Relaxed structures: Ti4AgAl5

A uniaxial stress strained Ti4AgAl5 along [001]. Positive strain is tensile. The atoms and the rest of the lattice relaxed, so that the only stress is the imposed one.

Ti4AgAl5 (P4/mmm), relaxed in vdW-DF3-opt1 (Quantum ESPRESSO):
{"group": "P4/mmm", "cell": {"a": 2.829, "c": 19.965}, "sites": [["Ag", "1a", 0, 0, 0], ["Al", "1d", 0.5, 0.5, 0.5], ["Al", "2h", 0.5, 0.5, 0.1008], ["Al", "2h", 0.5, 0.5, 0.2992], ["Ti", "2g", 0, 0, 0.1983], ["Ti", "2g", 0, 0, 0.399]]}

Ti4AgAl5 (P4/mmm), +0.8% uniaxial strain along [001], relaxed in r2SCAN (VASP):
{"group": "P4/mmm", "cell": {"a": 2.83, "c": 20.14}, "sites": [["Ag", "1a", 0, 0, 0], ["Al", "1d", 0.5, 0.5, 0.5], ["Al", "2h", 0.5, 0.5, 0.1005], ["Al", "2h", 0.5, 0.5, 0.2989], ["Ti", "2g", 0, 0, 0.1977], ["Ti", "2g", 0, 0, 0.3989]]}

Ti4AgAl5 (P4/mmm), +0.8% uniaxial strain along [001], relaxed in PBEsol (VASP):
{"group": "P4/mmm", "cell": {"a": 2.814, "c": 19.999}, "sites": [["Ag", "1a", 0, 0, 0], ["Al", "1d", 0.5, 0.5, 0.5], ["Al", "2h", 0.5, 0.5, 0.1005], ["Al", "2h", 0.5, 0.5, 0.299], ["Ti", "2g", 0, 0, 0.1982], ["Ti", "2g", 0, 0, 0.3988]]}

Ti4AgAl5 (P4/mmm), +1.6% uniaxial strain along [001], relaxed in r2SCAN (VASP):
{"group": "P4/mmm", "cell": {"a": 2.823, "c": 20.3}, "sites": [["Ag", "1a", 0, 0, 0], ["Al", "1d", 0.5, 0.5, 0.5], ["Al", "2h", 0.5, 0.5, 0.1008], ["Al", "2h", 0.5, 0.5, 0.299], ["Ti", "2g", 0, 0, 0.198], ["Ti", "2g", 0, 0, 0.3988]]}

Ti4AgAl5 (P4/mmm), +1.6% uniaxial strain along [001], relaxed in PBEsol (VASP):
{"group": "P4/mmm", "cell": {"a": 2.805, "c": 20.158}, "sites": [["Ag", "1a", 0, 0, 0], ["Al", "1d", 0.5, 0.5, 0.5], ["Al", "2h", 0.5, 0.5, 0.1007], ["Al", "2h", 0.5, 0.5, 0.299], ["Ti", "2g", 0, 0, 0.1985], ["Ti", "2g", 0, 0, 0.3985]]}

Ti4AgAl5 (P4/mmm), +2.4% uniaxial strain along [001], relaxed in r2SCAN (VASP):
{"group": "P4/mmm", "cell": {"a": 2.815, "c": 20.46}, "sites": [["Ag", "1a", 0, 0, 0], ["Al", "1d", 0.5, 0.5, 0.5], ["Al", "2h", 0.5, 0.5, 0.1011], ["Al", "2h", 0.5, 0.5, 0.2991], ["Ti", "2g", 0, 0, 0.1983], ["Ti", "2g", 0, 0, 0.3986]]}

Ti4AgAl5 (P4/mmm), +2.4% uniaxial strain along [001], relaxed in PBEsol (VASP):
{"group": "P4/mmm", "cell": {"a": 2.797, "c": 20.317}, "sites": [["Ag", "1a", 0, 0, 0], ["Al", "1d", 0.5, 0.5, 0.5], ["Al", "2h", 0.5, 0.5, 0.101], ["Al", "2h", 0.5, 0.5, 0.2991], ["Ti", "2g", 0, 0, 0.1987], ["Ti", "2g", 0, 0, 0.3984]]}

Ti4AgAl5 (P4/mmm), +2.4% uniaxial strain along [001], relaxed in vdW-DF3-opt1 (Quantum ESPRESSO):
{"group": "P4/mmm", "cell": {"a": 2.805, "c": 20.446}, "sites": [["Ag", "1a", 0, 0, 0], ["Al", "1d", 0.5, 0.5, 0.5], ["Al", "2h", 0.5, 0.5, 0.1014], ["Al", "2h", 0.5, 0.5, 0.2992], ["Ti", "2g", 0, 0, 0.199], ["Ti", "2g", 0, 0, 0.3984]]}

Ti4AgAl5 (P4/mmm), +2.4% uniaxial strain along [001], other dimensions held, relaxed in r2SCAN (VASP):
{"group": "P4/mmm", "cell": {"a": 2.837, "c": 20.46}, "sites": [["Ag", "1a", 0, 0, 0], ["Al", "1d", 0.5, 0.5, 0.5], ["Al", "2h", 0.5, 0.5, 0.1012], ["Al", "2h", 0.5, 0.5, 0.2991], ["Ti", "2g", 0, 0, 0.1981], ["Ti", "2g", 0, 0, 0.3988]]}

Ti4AgAl5 (P4/mmm), +2.4% uniaxial strain along [001], other dimensions held, relaxed in PBEsol (VASP):
{"group": "P4/mmm", "cell": {"a": 2.822, "c": 20.317}, "sites": [["Ag", "1a", 0, 0, 0], ["Al", "1d", 0.5, 0.5, 0.5], ["Al", "2h", 0.5, 0.5, 0.101], ["Al", "2h", 0.5, 0.5, 0.299], ["Ti", "2g", 0, 0, 0.1985], ["Ti", "2g", 0, 0, 0.3985]]}
